Relaxed structures: Hf3SeS5

Sheets with different numbers of (0001) layers were taken from layered Hf3SeS5, stacked as in the bulk. Each sheet stands free in vacuum, and its atoms and in-plane lattice relaxed.

Hf3SeS5 (P31m), relaxed in PBE+D3(BJ) (GPAW):
{"group": "P31m", "cell": {"a": 6.274, "c": 5.824}, "sites": [["Hf", "3c", 0, 0.6637, 0.9958], ["S", "2b", "1/3", "2/3", 0.2465], ["S", "3c", 0, 0.3315, 0.748], ["Se", "1a", 0, 0, 0.2759]]}

A sheet of Hf3SeS5 (P31m), 1 layer, relaxed in PBE+D3(BJ) (GPAW):
9
Lattice="6.2926 0 0 -3.1463 5.4495 0 0 0 16.0739" pbc="T T F"
S -1.056 1.83 6.5
S 2.113 3.633 6.5
S -1.056 5.436 6.5
Hf -0.009 0.015 7.942
Hf 3.138 1.802 7.942
Hf 0.017 3.633 7.942
S 4.195 0 9.396
S 1.049 1.817 9.396
Se -2.098 3.633 9.59

A sheet of Hf3SeS5 (P31m), 2 layers, relaxed in PBE+D3(BJ) (GPAW):
18
Lattice="6.2824 0 0 -3.1412 5.4408 0 0 0 21.8982" pbc="T T F"
S -1.054 1.826 6.474
S 2.109 3.627 6.474
S -1.054 5.428 6.474
Hf -0.01 0.017 7.919
Hf 3.132 1.797 7.919
Hf 0.019 3.627 7.919
S 4.188 0 9.378
S 1.047 1.814 9.378
Se -2.094 3.627 9.552
S -1.053 1.824 12.348
S 2.106 3.627 12.348
S -1.053 5.43 12.348
Hf -0.008 0.014 13.79
Hf 3.133 1.799 13.79
Hf 0.017 3.627 13.79
S 4.188 0 15.246
S 1.047 1.814 15.246
Se -2.094 3.627 15.439
